Crystal record: AgCuAl2 (P4/mmm)

This crystal was modelled from NiCuAl2 (P4/mmm; itself made from AlCu by substitution) by replacing Ni by Ag.

PBE: plane-wave DFT (VASP), gave the structure
MACE-MPA-0: machine-learned potential, relaxed for itself

Computing times, on virtual CPUs of a shared server
Method | k-points | One run
PBE (VASP) | 13×13×6 | 64 s on 1 CPU
r2SCAN (VASP) | 13×13×6 | 7.5 min on 1 CPU
MACE-MPA-0 | n/a | under 1 s on 1 CPU
One run is the wall time to compute the 4-atom cell from scratch, at fixed geometry with those k-points, plus any analysis of its bands, orbitals and charges, which differs between methods.

The cell's proportions changed by 30% as it relaxed. The density of states is a broadened average over interpolated bands, and can be 20% or more from the value at the Fermi level itself. The Fermi velocity is from interpolated bands, which at times puts it 10 to 20% too low.

The crystal is tetragonal (P4/mmm). Its primitive cell in POSCAR format:
AgCuAl2
1.0
2.8627 0 0
0 2.8627 0
0 0 7.4644
Al Ag Cu
2 1 1
Direct
0 0 0.7791
0 0 0.2209
0.5 0.5 0.5
0.5 0.5 0

Property | PBE | MACE-MPA-0
Formation energy (eV/atom) | −0.080 | −0.095
Volume per atom (Å³) | 15.29 | 15.04
Bulk modulus (GPa) | n/a | 98
Density of states at E_F (states/eV per atom) | 0.35 | n/a
Mean Fermi velocity (10⁵ m/s) | 9.2 | n/a

It has no band gap in PBE. The force field EAM has no result, as it relaxes the parent to another structure.

At 0 K, MACE-MPA-0 finds no imaginary vibration in a supercell of 64 atoms.